Relaxed structures: SnMgO2

In SnMgO2, one Sn atom in 8 was replaced by Ga or Sb. All runs used one cell of 32 atoms, in which the atoms and the lattice relaxed.

Ga substituting for Sn in SnMgO2 (P21/m), 1 in 8, spin-polarized, relaxed in PBEsol:
32
Lattice="1.6991 0 7.7857 4.8609 7.0041 1.0306 -4.8609 7.0041 -1.0306" pbc="T T T"
O 0.67 0.85 0.865
O 0.67 4.403 0.865
O 0.667 7.911 0.856
O 0.667 11.351 0.856
Mg -0.232 2.627 1.069
Mg -0.282 6.151 1.096
Mg -0.328 9.631 1.109
Mg -0.282 13.11 1.096
Sn -3.1 7.855 1.66
Sn 1.761 4.402 2.691
Sn 1.776 7.906 2.669
Sn 1.776 11.355 2.669
O 0.553 2.627 2.947
O 0.537 6.168 2.943
O 0.537 13.094 2.943
O 0.495 9.631 2.989
O 1.104 0.836 4.841
O 1.104 4.417 4.841
O 1.216 7.912 4.841
O 1.216 11.349 4.841
Sn -0.079 2.627 5.112
Sn -0.096 6.203 5.105
Ga 0.271 9.631 5.059
Sn 4.764 6.054 6.136
Mg 1.968 0.833 6.686
Mg 1.968 4.42 6.686
Mg 1.932 7.902 6.715
Mg 1.932 11.359 6.715
O 1.093 2.627 6.889
O 0.987 6.153 6.935
O 0.933 9.631 6.912
O 0.987 13.108 6.935

Sb substituting for Sn in SnMgO2 (P21/m), 1 in 8, spin-polarized, relaxed in PBEsol:
32
Lattice="1.6495 0 7.8128 4.8437 6.9338 1.0064 -4.8437 6.9338 -1.0064" pbc="T T T"
O 0.664 0.835 0.876
O 0.664 4.365 0.876
O 0.671 7.846 0.858
O 0.671 11.222 0.858
Mg -0.274 2.6 1.085
Mg -0.307 6.106 1.099
Mg -0.379 9.534 1.109
Mg -0.307 12.962 1.099
Sn -3.09 7.779 1.703
Sn 1.753 4.355 2.709
Sn 1.779 7.831 2.661
Sn 1.779 11.237 2.661
O 0.506 2.6 2.96
O 0.507 6.123 2.97
O 0.411 9.534 2.983
O 0.507 12.945 2.97
O 1.15 0.84 4.854
O 1.15 4.361 4.854
O 1.209 7.906 4.862
O 1.209 11.162 4.862
Sn -0.107 2.6 5.124
Sn -0.142 6.096 5.122
Sb -0.06 9.534 5.104
Sn 4.702 6.038 6.129
Mg 1.942 0.821 6.719
Mg 1.942 4.379 6.719
Mg 1.99 7.821 6.72
Mg 1.99 11.247 6.72
O 1.038 2.6 6.925
O 0.964 6.113 6.939
O 0.894 9.534 6.937
O 0.964 12.955 6.939
